Relaxed structures from a DFT study of interstitial Co in HfO2 (Pca21)

They can include metastable forms and reference structures, such as a clean host or a free molecule. Learned potentials proposed many of the starting structures, and made any amorphous part.

A periodic cell (CoHf32O64, charge +2, net moment 3 μB), relaxed in DD-RSH-CAM:
97
Lattice="10.4923 0 0 5.2462 -10.0601 0 5.2462 0 -10.1175" pbc="T T T"
Hf 10.633 -8.864 -10.073
Hf 16.213 -8.861 -10.085
Hf 18.567 -6.156 -10.102
Hf 15.922 -3.859 -10.116
Hf 10.669 -3.832 -10.104
Hf 8.037 -1.311 -10.082
Hf 13.342 -1.21 -10.096
Co 13.677 -8.682 -9.874
O 12.182 -10.011 -8.924
O 14.768 -9.894 -8.914
O 19.915 -9.937 -8.807
O 11.913 -5.17 -8.839
O 17.166 -5.17 -8.844
O 14.538 -4.869 -8.85
O 9.296 -4.826 -8.841
O 12.092 -0.117 -8.831
O 13.779 -7.304 -8.447
O 6.035 -2.753 -8.4
O 11.184 -7.85 -8.255
O 16.537 -7.834 -8.316
O 8.606 -7.209 -8.343
O 11.238 -2.806 -8.343
O 8.615 -2.184 -8.318
O 13.863 -2.218 -8.31
Hf 10.303 -6.194 -7.557
Hf 15.583 -6.207 -7.588
Hf 7.708 -3.852 -7.565
Hf 10.353 -1.176 -7.562
Hf 18.26 -8.848 -7.505
Hf 12.932 -3.838 -7.545
Hf 5.059 -1.235 -7.501
Hf 12.881 -8.793 -7.34
O 9.048 -9.909 -6.261
O 14.289 -9.914 -6.321
O 6.424 -5.218 -6.327
O 11.685 -5.209 -6.305
O 9.047 -4.853 -6.303
O 14.318 -4.863 -6.324
O 11.677 -0.162 -6.32
O 6.403 -0.147 -6.32
O 14.911 -7.282 -5.911
O 7.111 -7.87 -5.761
O 9.721 -7.233 -5.797
O 12.366 -2.853 -5.788
O 7.105 -2.837 -5.815
O 4.488 -2.212 -5.781
O 9.754 -2.196 -5.801
O 12.313 -7.847 -5.659
Hf 15.871 -8.884 -5.068
Hf 10.586 -8.887 -4.985
Hf 8.022 -6.204 -5.024
Hf 13.274 -6.163 -5.02
Hf 5.401 -3.871 -5.04
Hf 10.627 -3.859 -5.029
Hf 8.022 -1.203 -5.038
Hf 13.245 -1.205 -5.024
O 14.509 -9.88 -3.794
O 6.642 -5.197 -3.788
O 11.88 -5.227 -3.778
O 9.269 -4.867 -3.778
O 14.512 -4.856 -3.796
O 6.633 -0.193 -3.803
O 11.864 -0.193 -3.81
O 9.237 -9.893 -3.744
O 5.944 -7.871 -3.29
O 8.583 -7.226 -3.259
O 13.848 -7.21 -3.28
O 5.957 -2.836 -3.265
O 11.203 -2.849 -3.265
O 3.334 -2.194 -3.255
O 8.583 -2.179 -3.276
O 11.185 -7.918 -3.196
Hf 7.645 -8.906 -2.595
Hf 12.975 -8.904 -2.564
Hf 5.073 -6.204 -2.511
Hf 10.319 -6.234 -2.503
Hf 12.931 -3.871 -2.539
Hf 7.696 -3.833 -2.538
Hf 5.072 -1.187 -2.509
Hf 10.323 -1.167 -2.512
O 6.465 -5.18 -1.265
O 11.7 -5.233 -1.251
O 3.842 -4.83 -1.268
O 9.102 -4.827 -1.274
O 6.489 -0.203 -1.27
O 1.152 -0.128 -1.267
O 8.954 -9.875 -1.224
O 14.314 -9.87 -1.24
O 7.151 -7.782 -0.77
O 12.51 -7.841 -0.777
O 12.391 -2.881 -0.77
O 9.771 -7.264 -0.666
O 4.575 -7.175 -0.72
O 7.174 -2.857 -0.73
O 4.536 -2.174 -0.739
O 9.798 -2.189 -0.746
Hf 8.012 -6.026 -0.017

A periodic cell (CoHf32O64, charge +1, net moment 2 μB), relaxed in DD-RSH-CAM:
97
Lattice="10.4923 0 0 5.2462 -10.0601 0 5.2462 0 -10.1175" pbc="T T T"
Hf 10.636 -8.858 -10.105
Hf 16.108 -8.895 -10.09
Hf 18.541 -6.174 -10.114
Hf 10.655 -3.831 -10.108
Hf 8.057 -1.264 -10.095
Hf 13.328 -1.194 -10.112
Co 13.638 -8.608 -9.896
O 14.688 -9.955 -8.875
O 17.15 -5.19 -8.852
O 9.285 -4.843 -8.855
O 14.528 -4.838 -8.86
O 6.8 -0.072 -8.875
O 19.853 -9.897 -8.84
O 11.899 -5.174 -8.849
O 12.025 -0.148 -8.846
O 6 -2.805 -8.363
O 11.19 -7.856 -8.304
O 16.495 -7.86 -8.319
O 8.592 -7.201 -8.337
O 13.787 -7.21 -8.339
O 11.232 -2.828 -8.337
O 8.611 -2.21 -8.327
O 13.857 -2.184 -8.316
Hf 10.313 -6.196 -7.574
Hf 15.567 -6.205 -7.599
Hf 7.703 -3.86 -7.576
Hf 12.948 -3.834 -7.567
Hf 5.088 -1.185 -7.566
Hf 10.351 -1.194 -7.56
Hf 18.239 -8.862 -7.549
Hf 12.905 -8.835 -7.422
O 9.072 -9.891 -6.308
O 14.307 -9.902 -6.315
O 6.438 -5.213 -6.329
O 11.696 -5.205 -6.32
O 9.065 -4.851 -6.316
O 14.327 -4.849 -6.329
O 6.425 -0.159 -6.313
O 11.698 -0.172 -6.331
O 14.976 -7.238 -5.855
O 7.145 -7.88 -5.784
O 9.754 -7.217 -5.804
O 12.388 -2.851 -5.796
O 7.14 -2.848 -5.805
O 4.522 -2.189 -5.806
O 9.769 -2.189 -5.786
O 12.356 -7.858 -5.714
Hf 15.889 -8.884 -5.078
Hf 5.412 -3.856 -5.056
Hf 13.277 -1.191 -5.057
Hf 10.618 -8.877 -5.015
Hf 8.03 -6.203 -5.045
Hf 13.288 -6.175 -5.041
Hf 10.648 -3.861 -5.04
Hf 8.032 -1.193 -5.039
O 9.262 -9.89 -3.792
O 14.525 -9.877 -3.796
O 6.66 -5.201 -3.793
O 11.901 -5.217 -3.792
O 9.281 -4.86 -3.79
O 14.534 -4.857 -3.8
O 6.651 -0.178 -3.801
O 11.886 -0.193 -3.812
O 5.946 -7.873 -3.323
O 8.594 -7.225 -3.282
O 13.841 -7.205 -3.278
O 5.968 -2.834 -3.278
O 11.207 -2.85 -3.264
O 3.346 -2.193 -3.282
O 8.588 -2.168 -3.263
O 11.193 -7.899 -3.223
Hf 7.66 -8.894 -2.59
Hf 12.971 -8.892 -2.554
Hf 5.084 -6.213 -2.517
Hf 10.314 -6.225 -2.51
Hf 12.943 -3.864 -2.541
Hf 7.694 -3.831 -2.539
Hf 5.074 -1.174 -2.529
Hf 10.334 -1.165 -2.523
O 9.022 -9.904 -1.28
O 14.328 -9.866 -1.259
O 6.442 -5.156 -1.27
O 11.691 -5.22 -1.262
O 3.829 -4.838 -1.273
O 9.083 -4.829 -1.279
O 6.492 -0.204 -1.276
O 1.187 -0.132 -1.269
O 7.048 -7.719 -0.883
O 12.448 -7.859 -0.764
O 1.909 -2.868 -0.76
O 4.544 -2.181 -0.758
O 4.52 -7.186 -0.737
O 9.749 -7.241 -0.69
O 7.176 -2.853 -0.727
O 9.804 -2.171 -0.739
Hf 7.997 -6.055 -0.017
Hf 10.671 -3.85 0

A periodic cell (CoHf32O64, net moment 1 μB), relaxed in DD-RSH-CAM:
97
Lattice="10.4923 0 0 5.2462 -10.0601 0 5.2462 0 -10.1175" pbc="T T T"
Hf 13.27 -6.241 -10.09
Hf 15.916 -3.866 -10.112
O 14.511 -9.894 -8.879
O 19.787 -9.862 -8.895
O 17.16 -5.224 -8.859
O 11.938 -5.132 -8.862
O 14.54 -4.852 -8.856
O 9.28 -4.823 -8.882
O 6.648 -0.158 -8.874
O 11.864 -0.213 -8.873
O 11.306 -7.671 -8.56
O 16.409 -7.882 -8.351
O 8.586 -7.215 -8.297
O 13.829 -7.216 -8.304
O 5.974 -2.856 -8.324
O 11.204 -2.851 -8.31
O 8.569 -2.179 -8.32
O 13.846 -2.157 -8.333
Hf 18.02 -8.904 -7.58
Hf 15.553 -6.201 -7.583
Hf 10.37 -6.04 -7.612
Hf 7.686 -3.854 -7.584
Hf 12.981 -3.817 -7.583
Hf 5.108 -1.164 -7.561
Hf 10.291 -1.179 -7.598
Hf 12.876 -8.89 -7.54
Co 9.955 -8.518 -7.44
O 9.026 -9.928 -6.344
O 14.331 -9.877 -6.332
O 6.47 -5.237 -6.337
O 11.733 -5.197 -6.323
O 14.339 -4.851 -6.329
O 9.107 -4.838 -6.342
O 11.66 -0.189 -6.33
O 6.561 -0.378 -6.232
O 7.133 -7.894 -5.794
O 12.45 -7.911 -5.75
O 9.822 -7.21 -5.818
O 15.039 -7.199 -5.785
O 7.197 -2.934 -5.753
O 12.412 -2.857 -5.788
O 4.542 -2.209 -5.79
O 9.792 -2.19 -5.793
Hf 8.063 -6.223 -5.081
Hf 5.44 -3.874 -5.055
Hf 10.747 -8.941 -5.027
Hf 15.876 -8.898 -5.048
Hf 13.309 -6.207 -5.046
Hf 10.678 -3.854 -5.041
Hf 8.071 -1.214 -5.046
Hf 13.295 -1.203 -5.044
O 9.309 -9.913 -3.812
O 14.542 -9.913 -3.795
O 6.681 -5.243 -3.8
O 11.923 -5.218 -3.796
O 9.299 -4.872 -3.808
O 14.547 -4.867 -3.798
O 6.693 -0.193 -3.758
O 11.918 -0.197 -3.818
O 5.96 -7.911 -3.262
O 8.609 -7.235 -3.313
O 13.849 -7.223 -3.275
O 5.969 -2.878 -3.254
O 11.224 -2.867 -3.265
O 3.349 -2.196 -3.257
O 11.233 -7.881 -3.246
O 8.606 -2.217 -3.242
Hf 7.725 -8.9 -2.574
Hf 12.959 -8.883 -2.51
Hf 5.093 -6.221 -2.533
Hf 10.326 -6.218 -2.525
Hf 7.71 -3.887 -2.526
Hf 12.961 -3.871 -2.517
Hf 5.097 -1.192 -2.528
Hf 10.331 -1.204 -2.53
O 9.084 -9.889 -1.288
O 14.342 -9.899 -1.286
O 6.449 -5.219 -1.26
O 11.703 -5.223 -1.269
O 3.839 -4.864 -1.273
O 9.069 -4.876 -1.262
O 1.234 -0.207 -1.297
O 6.461 -0.186 -1.265
O 7.172 -7.887 -0.821
O 4.508 -7.234 -0.774
O 12.398 -7.896 -0.718
O 9.766 -7.222 -0.744
O 1.917 -2.865 -0.733
O 7.163 -2.847 -0.742
O 4.536 -2.171 -0.733
O 9.788 -2.189 -0.733
Hf 5.451 -8.893 -0.092
Hf 10.628 -8.91 -0.022
Hf 13.288 -6.223 0
Hf 5.434 -3.832 -0.012
Hf 2.79 -1.174 0
Hf 8.053 -1.179 -0.002

A periodic cell (CoHf32O64, charge -1, net moment 2 μB), relaxed in DD-RSH-CAM:
97
Lattice="10.4923 0 0 5.2462 -10.0601 0 5.2462 0 -10.1175" pbc="T T T"
Hf 13.245 -6.264 -10.066
Hf 18.55 -6.231 -10.103
Hf 10.661 -3.864 -10.082
Hf 15.908 -3.881 -10.111
O 19.772 -9.912 -8.967
O 14.531 -9.928 -8.914
O 17.165 -5.246 -8.851
O 6.663 -0.208 -8.925
O 11.873 -0.209 -8.879
O 11.945 -5.151 -8.832
O 9.293 -4.895 -8.846
O 14.546 -4.862 -8.841
O 11.29 -7.705 -8.666
O 16.408 -7.893 -8.331
O 8.601 -7.244 -8.255
O 13.81 -7.218 -8.271
O 5.986 -2.878 -8.331
O 11.209 -2.849 -8.3
O 8.595 -2.213 -8.345
O 13.849 -2.173 -8.334
Hf 18.052 -8.891 -7.598
Co 10.117 -8.656 -7.606
Hf 15.548 -6.207 -7.574
Hf 7.705 -3.881 -7.586
Hf 12.97 -3.829 -7.582
Hf 5.138 -1.165 -7.606
Hf 10.292 -1.172 -7.604
Hf 12.779 -8.888 -7.517
Hf 10.351 -6.194 -7.466
O 14.353 -9.869 -6.357
O 9.112 -9.816 -6.417
O 11.707 -0.193 -6.351
O 6.464 -5.228 -6.328
O 11.75 -5.208 -6.296
O 9.102 -4.82 -6.322
O 14.35 -4.827 -6.317
O 6.594 -0.407 -6.263
O 7.161 -7.894 -5.79
O 15.064 -7.171 -5.761
O 7.2 -2.935 -5.756
O 12.415 -2.851 -5.774
O 4.547 -2.165 -5.8
O 9.798 -2.179 -5.784
O 12.513 -7.906 -5.678
O 9.827 -7.017 -5.526
Hf 15.881 -8.898 -5.072
Hf 10.728 -8.846 -5.121
Hf 5.441 -3.848 -5.057
Hf 8.065 -1.197 -5.055
Hf 13.312 -1.171 -5.082
Hf 8.033 -6.192 -5.028
Hf 13.319 -6.179 -5.026
Hf 10.67 -3.862 -5.038
O 9.286 -9.879 -3.863
O 11.902 -0.199 -3.853
O 14.533 -9.897 -3.823
O 6.649 -5.212 -3.77
O 11.916 -5.205 -3.78
O 9.267 -4.812 -3.764
O 14.542 -4.842 -3.783
O 6.67 -0.165 -3.788
O 5.945 -7.911 -3.279
O 13.837 -7.198 -3.253
O 11.213 -2.87 -3.258
O 5.967 -2.847 -3.268
O 3.332 -2.172 -3.284
O 11.215 -7.871 -3.201
O 8.545 -7.184 -3.222
O 8.577 -2.193 -3.231
Hf 7.717 -8.907 -2.598
Hf 5.091 -1.163 -2.567
Hf 10.315 -1.204 -2.56
Hf 12.936 -8.872 -2.53
Hf 5.083 -6.219 -2.525
Hf 10.299 -6.213 -2.521
Hf 7.698 -3.872 -2.496
Hf 12.956 -3.857 -2.512
O 9.092 -9.89 -1.322
O 14.334 -9.916 -1.329
O 11.692 -5.228 -1.263
O 3.822 -4.874 -1.256
O 1.242 -0.229 -1.341
O 6.458 -0.196 -1.282
O 6.426 -5.228 -1.235
O 9.044 -4.883 -1.231
O 7.174 -7.908 -0.846
O 4.496 -7.256 -0.796
O 4.543 -2.199 -0.764
O 12.41 -7.916 -0.691
O 9.771 -7.219 -0.71
O 1.916 -2.876 -0.732
O 7.156 -2.87 -0.714
O 9.787 -2.204 -0.749
Hf 5.45 -8.925 -0.142
Hf 10.632 -8.913 -0.028
Hf 2.818 -1.189 -0.026
Hf 8.048 -1.186 -0.019

A periodic cell (CoHf32O64, charge +4, net moment 1 μB), relaxed in HSE06:
97
Lattice="10.4923 0 0 5.2462 -10.0601 0 5.2462 0 -10.1175" pbc="T T T"
O 11.917 -5.199 -8.875
O 9.255 -4.876 -8.886
O 14.528 -4.834 -8.869
O 6.713 -0.199 -8.878
O 11.86 -0.239 -8.875
O 14.537 -9.87 -8.837
O 19.928 -9.829 -8.773
O 17.179 -5.278 -8.844
O 11.188 -7.815 -8.371
O 16.349 -7.822 -8.427
O 5.977 -2.921 -8.364
O 8.584 -2.225 -8.375
O 13.779 -7.181 -8.329
O 11.185 -2.887 -8.316
O 13.834 -2.144 -8.325
O 8.674 -7.377 -8.159
Hf 12.984 -8.916 -7.65
Hf 15.544 -6.159 -7.6
Hf 10.404 -6.01 -7.638
Hf 7.702 -3.883 -7.618
Hf 12.956 -3.823 -7.611
Hf 5.101 -1.323 -7.596
Hf 10.245 -1.238 -7.576
Hf 17.819 -8.883 -7.542
Co 9.89 -8.655 -7.375
O 11.201 -9.752 -6.554
O 14.022 -9.98 -6.279
O 8.778 -9.795 -6.346
O 6.458 -5.167 -6.323
O 11.762 -5.203 -6.315
O 9.108 -4.895 -6.333
O 14.367 -4.766 -6.328
O 11.422 -0.082 -6.305
O 10.012 -7.342 -6.014
O 14.93 -7.242 -5.864
O 7.083 -2.722 -5.926
O 17.52 -7.786 -5.798
O 12.389 -2.816 -5.834
O 9.765 -2.242 -5.781
O 4.542 -2.111 -5.79
O 12.429 -7.81 -5.737
Hf 8.013 -6.182 -5.074
Hf 5.436 -3.815 -5.073
Hf 13.376 -6.071 -5.027
Hf 10.703 -3.86 -5.028
Hf 13.26 -1.197 -5.032
Hf 15.836 -8.815 -4.929
Hf 8.102 -1.312 -4.917
Hf 10.596 -8.812 -4.718
O 6.705 -0.136 -3.898
O 9.298 -9.987 -3.757
O 6.708 -5.24 -3.81
O 11.943 -5.223 -3.776
O 9.297 -4.887 -3.805
O 14.591 -4.848 -3.788
O 11.946 -0.163 -3.8
O 14.582 -9.944 -3.726
O 8.816 -7.398 -3.543
O 13.944 -7.28 -3.347
O 11.257 -2.871 -3.276
O 6.072 -2.833 -3.33
O 3.382 -2.24 -3.303
O 6.058 -7.864 -3.219
O 8.667 -2.243 -3.197
O 11.34 -7.859 -3.121
Hf 7.764 -8.909 -2.539
Hf 13.046 -8.91 -2.49
Hf 5.108 -6.211 -2.501
Hf 10.36 -6.179 -2.507
Hf 7.733 -3.907 -2.506
Hf 12.992 -3.865 -2.501
Hf 5.111 -1.254 -2.514
Hf 10.4 -1.228 -2.481
O 9.132 -9.903 -1.267
O 11.759 -5.275 -1.252
O 6.495 -5.225 -1.27
O 3.86 -4.891 -1.267
O 9.132 -4.865 -1.276
O 1.29 -0.214 -1.295
O 6.519 -0.232 -1.323
O 14.394 -9.901 -1.207
O 7.191 -7.898 -0.751
O 9.757 -7.245 -0.811
O 1.922 -2.872 -0.756
O 4.545 -2.22 -0.778
O 12.455 -7.953 -0.681
O 4.542 -7.24 -0.742
O 7.172 -2.866 -0.731
O 9.81 -2.19 -0.691
Hf 5.476 -8.927 -0.099
Hf 10.657 -8.927 -0.073
Hf 8.069 -6.223 -0.004
Hf 13.291 -6.248 -0.015
Hf 5.427 -3.864 -0.018
Hf 10.696 -3.891 -0.022
Hf 2.814 -1.194 -0.013
Hf 8.039 -1.207 -0.009

A periodic cell (CoHf32O64, charge +2, net moment 3 μB), relaxed in HSE06:
97
Lattice="10.4923 0 0 5.2462 -10.0601 0 5.2462 0 -10.1175" pbc="T T T"
Hf 10.63 -8.866 -10.081
Hf 16.194 -8.882 -10.088
Hf 18.56 -6.158 -10.112
Hf 10.667 -3.836 -10.113
Hf 8.062 -1.299 -10.085
Hf 13.347 -1.206 -10.101
Co 13.639 -8.648 -9.873
O 12.204 -9.983 -8.939
O 14.775 -9.943 -8.91
O 14.529 -4.846 -8.852
O 19.922 -9.936 -8.805
O 11.903 -5.19 -8.84
O 17.153 -5.183 -8.843
O 9.284 -4.819 -8.845
O 12.092 -0.126 -8.833
O 13.795 -7.271 -8.41
O 6.024 -2.761 -8.39
O 11.185 -7.85 -8.253
O 16.518 -7.849 -8.305
O 8.596 -7.205 -8.341
O 11.229 -2.828 -8.335
O 8.605 -2.186 -8.307
O 13.849 -2.21 -8.295
Hf 10.301 -6.19 -7.568
Hf 15.582 -6.202 -7.597
Hf 7.705 -3.858 -7.572
Hf 12.931 -3.849 -7.552
Hf 10.361 -1.194 -7.555
Hf 18.257 -8.85 -7.513
Hf 5.049 -1.242 -7.496
Hf 12.89 -8.79 -7.334
O 9.051 -9.905 -6.265
O 14.302 -9.91 -6.322
O 6.437 -5.232 -6.323
O 11.694 -5.225 -6.306
O 14.331 -4.851 -6.325
O 9.057 -4.842 -6.304
O 6.41 -0.158 -6.328
O 11.687 -0.177 -6.319
O 14.924 -7.271 -5.897
O 7.123 -7.882 -5.754
O 9.728 -7.229 -5.798
O 12.374 -2.866 -5.782
O 7.111 -2.845 -5.809
O 4.494 -2.207 -5.764
O 9.759 -2.194 -5.782
O 12.323 -7.855 -5.64
Hf 15.872 -8.889 -5.078
Hf 10.587 -8.89 -4.996
Hf 8.024 -6.202 -5.034
Hf 13.281 -6.16 -5.024
Hf 5.407 -3.88 -5.042
Hf 10.632 -3.867 -5.033
Hf 8.025 -1.201 -5.044
Hf 13.244 -1.206 -5.029
O 9.227 -9.884 -3.755
O 14.501 -9.868 -3.795
O 6.638 -5.21 -3.788
O 11.872 -5.24 -3.777
O 9.262 -4.859 -3.78
O 14.507 -4.846 -3.794
O 6.623 -0.203 -3.807
O 11.855 -0.207 -3.811
O 5.931 -7.878 -3.296
O 8.577 -7.219 -3.257
O 13.835 -7.202 -3.267
O 11.193 -2.856 -3.255
O 5.951 -2.845 -3.259
O 8.573 -2.165 -3.263
O 11.168 -7.929 -3.186
O 3.324 -2.183 -3.242
Hf 7.642 -8.906 -2.613
Hf 12.968 -8.904 -2.566
Hf 5.07 -6.209 -2.514
Hf 10.315 -6.231 -2.511
Hf 12.928 -3.87 -2.541
Hf 7.691 -3.83 -2.544
Hf 5.073 -1.18 -2.521
Hf 10.323 -1.161 -2.518
O 6.462 -5.177 -1.272
O 3.843 -4.82 -1.269
O 9.112 -4.811 -1.282
O 6.505 -0.225 -1.271
O 1.179 -0.136 -1.268
O 9.008 -9.854 -1.239
O 14.327 -9.853 -1.24
O 11.7 -5.243 -1.25
O 12.495 -7.846 -0.774
O 7.108 -7.75 -0.813
O 1.915 -2.888 -0.755
O 9.747 -7.258 -0.652
O 4.566 -7.167 -0.712
O 7.19 -2.869 -0.713
O 4.555 -2.167 -0.739
O 9.812 -2.175 -0.738
Hf 8.016 -6.005 -0.033
Hf 10.681 -3.854 -0.006

A periodic cell (CoHf32O64, charge -1, net moment 2 μB), relaxed in HSE06:
97
Lattice="10.4923 0 0 5.2462 -10.0601 0 5.2462 0 -10.1175" pbc="T T T"
Hf 15.908 -3.87 -10.101
Hf 13.22 -6.297 -10.036
O 14.526 -9.91 -8.913
O 19.768 -9.813 -8.912
O 17.158 -5.237 -8.856
O 9.279 -4.818 -8.885
O 6.647 -0.177 -8.907
O 11.875 -0.216 -8.878
O 11.95 -5.086 -8.849
O 14.538 -4.85 -8.843
O 11.359 -7.566 -8.731
O 16.404 -7.893 -8.334
O 8.593 -7.2 -8.284
O 5.967 -2.857 -8.306
O 11.202 -2.834 -8.297
O 8.564 -2.179 -8.318
O 13.851 -2.133 -8.33
O 13.806 -7.21 -8.238
Hf 18.049 -8.906 -7.591
Hf 15.552 -6.208 -7.583
Hf 10.378 -6.045 -7.61
Hf 7.68 -3.85 -7.589
Hf 13 -3.799 -7.586
Hf 10.283 -1.157 -7.61
Hf 5.124 -1.099 -7.563
Hf 12.762 -8.887 -7.495
Co 10.023 -8.49 -7.483
O 9.007 -9.938 -6.354
O 14.332 -9.865 -6.347
O 6.484 -5.257 -6.336
O 11.758 -5.226 -6.317
O 9.128 -4.814 -6.344
O 14.357 -4.829 -6.324
O 11.669 -0.203 -6.342
O 6.6 -0.455 -6.22
O 7.151 -7.91 -5.782
O 9.812 -7.181 -5.796
O 15.063 -7.175 -5.757
O 12.419 -2.879 -5.773
O 4.552 -2.201 -5.775
O 9.815 -2.184 -5.776
O 12.492 -7.935 -5.657
O 7.224 -2.967 -5.724
Hf 10.75 -8.949 -5.085
Hf 15.871 -8.905 -5.076
Hf 8.066 -6.219 -5.089
Hf 5.447 -3.871 -5.061
Hf 13.291 -1.21 -5.055
Hf 13.318 -6.193 -5.043
Hf 10.679 -3.873 -5.046
Hf 8.094 -1.222 -5.04
O 9.291 -9.908 -3.84
O 14.528 -9.9 -3.803
O 6.67 -5.26 -3.788
O 11.911 -5.231 -3.788
O 9.286 -4.859 -3.796
O 14.539 -4.851 -3.795
O 6.682 -0.209 -3.761
O 11.891 -0.221 -3.837
O 5.938 -7.929 -3.271
O 8.592 -7.227 -3.307
O 13.83 -7.201 -3.251
O 11.209 -2.881 -3.253
O 11.202 -7.894 -3.208
O 5.957 -2.888 -3.24
O 3.333 -2.189 -3.244
O 8.594 -2.217 -3.215
Hf 7.721 -8.916 -2.617
Hf 5.096 -1.18 -2.552
Hf 12.938 -8.877 -2.528
Hf 5.09 -6.224 -2.541
Hf 10.301 -6.226 -2.506
Hf 7.706 -3.903 -2.511
Hf 12.951 -3.873 -2.515
Hf 10.324 -1.203 -2.542
O 9.093 -9.876 -1.317
O 14.344 -9.895 -1.304
O 11.697 -5.235 -1.26
O 3.834 -4.857 -1.272
O 1.248 -0.23 -1.318
O 6.468 -0.201 -1.268
O 6.43 -5.232 -1.241
O 9.048 -4.883 -1.24
O 7.189 -7.905 -0.883
O 4.496 -7.241 -0.794
O 12.405 -7.907 -0.703
O 9.761 -7.212 -0.695
O 1.928 -2.881 -0.716
O 7.172 -2.851 -0.728
O 4.546 -2.166 -0.74
O 9.801 -2.183 -0.724
Hf 5.464 -8.893 -0.122
Hf 10.63 -8.916 -0.028
Hf 13.292 -6.218 -0.009
Hf 5.435 -3.823 -0.006
Hf 2.802 -1.166 -0.017
Hf 8.058 -1.169 -0.013

A periodic cell (CoHf32O64, charge +4, net moment 1 μB), relaxed in DD-RSH-CAM:
97
Lattice="10.4923 0 0 5.2462 -10.0601 0 5.2462 0 -10.1175" pbc="T T T"
Hf 13.313 -6.21 -10.108
O 11.905 -5.196 -8.86
O 9.258 -4.894 -8.88
O 14.528 -4.828 -8.87
O 6.735 -0.162 -8.862
O 11.859 -0.231 -8.883
O 14.549 -9.878 -8.839
O 19.968 -9.801 -8.767
O 17.188 -5.271 -8.844
O 16.319 -7.803 -8.444
O 5.992 -2.926 -8.379
O 8.588 -2.249 -8.397
O 11.136 -7.819 -8.334
O 13.751 -7.173 -8.316
O 11.191 -2.88 -8.327
O 13.844 -2.145 -8.346
O 8.651 -7.425 -8.168
Hf 15.529 -6.143 -7.585
Hf 10.394 -5.984 -7.612
Hf 7.697 -3.882 -7.6
Hf 12.953 -3.819 -7.59
Hf 5.099 -1.358 -7.609
Hf 10.218 -1.247 -7.571
Hf 12.978 -8.87 -7.535
Hf 17.721 -8.879 -7.534
Co 9.859 -8.67 -7.392
O 11.133 -9.74 -6.574
O 8.736 -9.833 -6.463
O 6.438 -5.154 -6.317
O 11.719 -5.167 -6.314
O 9.083 -4.927 -6.331
O 14.324 -4.814 -6.318
O 11.381 -0.066 -6.301
O 8.772 0 -6.297
O 9.858 -7.408 -6.061
O 14.982 -7.249 -5.88
O 7.066 -2.717 -5.933
O 17.517 -7.8 -5.786
O 12.382 -2.791 -5.839
O 9.745 -2.28 -5.788
O 4.53 -2.138 -5.825
O 12.421 -7.85 -5.701
Hf 7.994 -6.197 -5.064
Hf 5.405 -3.834 -5.057
Hf 13.338 -6.209 -5.04
Hf 10.709 -3.856 -5.007
Hf 13.282 -1.186 -5.038
Hf 15.828 -8.799 -4.896
Hf 8.102 -1.339 -4.897
Hf 10.719 -8.709 -4.709
O 6.733 -0.119 -3.89
O 9.351 -9.954 -3.82
O 6.705 -5.232 -3.803
O 11.95 -5.229 -3.781
O 9.293 -4.885 -3.805
O 14.59 -4.871 -3.781
O 11.982 -0.15 -3.804
O 14.607 -9.968 -3.711
O 8.855 -7.375 -3.534
O 6.092 -2.818 -3.35
O 13.991 -7.304 -3.33
O 11.287 -2.867 -3.277
O 3.412 -2.234 -3.334
O 6.095 -7.849 -3.219
O 8.691 -2.253 -3.181
O 11.382 -7.83 -3.066
Hf 7.798 -8.897 -2.556
Hf 13.079 -8.915 -2.465
Hf 5.119 -6.204 -2.496
Hf 10.364 -6.154 -2.491
Hf 7.734 -3.905 -2.506
Hf 13.016 -3.867 -2.52
Hf 5.126 -1.232 -2.543
Hf 10.423 -1.243 -2.466
O 9.141 -9.902 -1.292
O 11.775 -5.258 -1.253
O 6.498 -5.206 -1.263
O 3.864 -4.891 -1.264
O 9.136 -4.861 -1.276
O 1.307 -0.198 -1.302
O 6.524 -0.223 -1.328
O 14.411 -9.912 -1.189
O 7.194 -7.879 -0.76
O 9.753 -7.235 -0.806
O 1.921 -2.852 -0.776
O 4.546 -2.21 -0.801
O 12.463 -7.957 -0.663
O 4.544 -7.241 -0.739
O 7.165 -2.863 -0.743
O 9.812 -2.188 -0.682
Hf 5.507 -8.919 -0.118
Hf 10.645 -8.924 -0.078
Hf 13.286 -6.243 -0.028
Hf 10.706 -3.886 -0.025
Hf 5.417 -3.846 -0.013
Hf 2.819 -1.178 -0.001
Hf 8.021 -1.222 -0.018
